Computed properties of SrMnFe4 (F-43m)

SrMnFe4 was built from SrTiFe4 (F-43m; itself made from YAl2 by substitution) by replacing Ti by Mn.

We optimised the atoms and lattice with plane-wave PBE in VASP, keeping the symmetry. For comparison we relaxed it with the machine-learned potential MACE-MPA-0.

Computing times, on virtual CPUs of a shared server
Method | k-points | One run
PBE (VASP) | 9×9×9 | 4.4 min on 1 CPU
MACE-MPA-0 | n/a | under 1 s on 1 CPU
One run is the wall time to compute the 6-atom cell from scratch, at fixed geometry with those k-points, plus any analysis of its bands, orbitals and charges, which differs between methods.

The density of states is a broadened average over interpolated bands, and can be 20% or more from the value at the Fermi level itself. The formation energy's elemental references include antiferromagnetic fcc Mn. Bulk SrMnFe4 was computed with parallel spins. At its relaxed geometry under PBE, the lower of two antiparallel starts ends within 15 meV per magnetic atom, so the true order is left open.

The crystal is cubic (F-43m). Its primitive cell in fractional coordinates:
a, b, c = 5.119, 5.119, 5.119 Å; α, β, γ = 60°, 60°, 60°
Mn 0.75 0.75 0.75
Fe 0.8683 0.3772 0.3772
Fe 0.3772 0.3772 0.3772
Fe 0.3772 0.3772 0.8683
Fe 0.3772 0.8683 0.3772
Sr 0 0 0

At 0 K, MACE-MPA-0 finds no imaginary vibration in a supercell of 48 atoms. In PBE it is unstable against its elements.

Property | PBE | MACE-MPA-0
Formation energy (eV/atom) | 0.490 | 0.454
Spin moment per atom (μB) | 2.32 | n/a
Volume per atom (Å³) | 15.81 | 15.71
Bulk modulus (GPa) | n/a | 80
Density of states at E_F (states/eV per atom) | 1.39 | n/a

It has no band gap in PBE, and the states at the Fermi level are mainly Fe d.